Relaxed structures: Bi2Te3

In Bi2Te3, one Bi atom in 14 was replaced by Na or Ru. All runs used one cell of 35 atoms, in which the atoms and the lattice relaxed.

Bi2Te3 (R-3m), relaxed in r2SCAN+rVV10:
{"group": "R-3m", "cell": {"a": 4.393, "c": 31.63}, "sites": [["Bi", "6c", 0, 0, 0.3979], ["Te", "3a", 0, 0, 0], ["Te", "6c", 0, 0, 0.2147]]}

Na substituting for Bi in Bi2Te3 (R-3m), 1 in 14, relaxed in r2SCAN+rVV10:
{"group": "R3", "cell": {"a": 11.606, "c": 31.052}, "sites": [["Bi", "3a", 0, 0, 0.7432], ["Bi", "9b", 0.046, 0.8045, 0.2097], ["Bi", "9b", 0.0467, 0.8083, 0.4104], ["Bi", "9b", 0.1396, 0.4303, 0.7448], ["Bi", "9b", 0.1448, 0.4242, 0.5431], ["Na", "3a", 0, 0, 0.539], ["Te", "3a", 0, 0, 0.1414], ["Te", "3a", 0, 0, 0.3553], ["Te", "3a", 0, 0, 0.9301], ["Te", "9b", 0.046, 0.8091, 0.8091], ["Te", "9b", 0.0471, 0.8056, 0.5972], ["Te", "9b", 0.048, 0.8103, 0.0219], ["Te", "9b", 0.1398, 0.4292, 0.9304], ["Te", "9b", 0.1431, 0.4281, 0.1422], ["Te", "9b", 0.1437, 0.4293, 0.3549]]}

Na substituting for Bi in Bi2Te3 (R-3m), 1 in 14, relaxed in rVV10:
{"group": "R3", "cell": {"a": 11.859, "c": 30.942}, "sites": [["Bi", "3a", 0, 0, 0.1713], ["Bi", "9b", 0.0463, 0.8051, 0.6396], ["Bi", "9b", 0.0474, 0.8088, 0.8378], ["Bi", "9b", 0.1396, 0.4304, 0.1719], ["Bi", "9b", 0.1442, 0.4242, 0.9727], ["Na", "3a", 0, 0, 0.9678], ["Te", "3a", 0, 0, 0.3609], ["Te", "3a", 0, 0, 0.5703], ["Te", "3a", 0, 0, 0.782], ["Te", "9b", 0.0465, 0.8088, 0.2378], ["Te", "9b", 0.0468, 0.8081, 0.0276], ["Te", "9b", 0.0474, 0.8092, 0.4481], ["Te", "9b", 0.1403, 0.4287, 0.3611], ["Te", "9b", 0.1424, 0.4279, 0.571], ["Te", "9b", 0.1441, 0.4296, 0.7817]]}

Ru substituting for Bi in Bi2Te3 (R-3m), 1 in 14, relaxed in r2SCAN+rVV10:
{"group": "R3", "cell": {"a": 11.539, "c": 31.012}, "sites": [["Bi", "3a", 0, 0, 0.1728], ["Bi", "9b", 0.0498, 0.8109, 0.8407], ["Bi", "9b", 0.0513, 0.8117, 0.6376], ["Bi", "9b", 0.1416, 0.4282, 0.1728], ["Bi", "9b", 0.1434, 0.4272, 0.9713], ["Ru", "3a", 0, 0, 0.9637], ["Te", "3a", 0, 0, 0.3612], ["Te", "3a", 0, 0, 0.5704], ["Te", "3a", 0, 0, 0.7848], ["Te", "9b", 0.0394, 0.8366, 0.0153], ["Te", "9b", 0.041, 0.8049, 0.4514], ["Te", "9b", 0.0504, 0.8106, 0.238], ["Te", "9b", 0.1431, 0.4279, 0.7837], ["Te", "9b", 0.1434, 0.4257, 0.3599], ["Te", "9b", 0.1626, 0.4542, 0.5784]]}

Ru substituting for Bi in Bi2Te3 (R-3m), 1 in 14, relaxed in rVV10:
{"group": "R3", "cell": {"a": 11.795, "c": 30.817}, "sites": [["Bi", "3a", 0, 0, 0.743], ["Bi", "9b", 0.0502, 0.8107, 0.4108], ["Bi", "9b", 0.0512, 0.8119, 0.2102], ["Bi", "9b", 0.1414, 0.4284, 0.7428], ["Bi", "9b", 0.1433, 0.4271, 0.5439], ["Ru", "3a", 0, 0, 0.5366], ["Te", "3a", 0, 0, 0.1422], ["Te", "3a", 0, 0, 0.354], ["Te", "3a", 0, 0, 0.9349], ["Te", "9b", 0.0394, 0.8369, 0.5892], ["Te", "9b", 0.041, 0.8048, 0.0203], ["Te", "9b", 0.0509, 0.8112, 0.8096], ["Te", "9b", 0.1428, 0.4285, 0.3526], ["Te", "9b", 0.1437, 0.4261, 0.9336], ["Te", "9b", 0.1639, 0.4555, 0.1501]]}
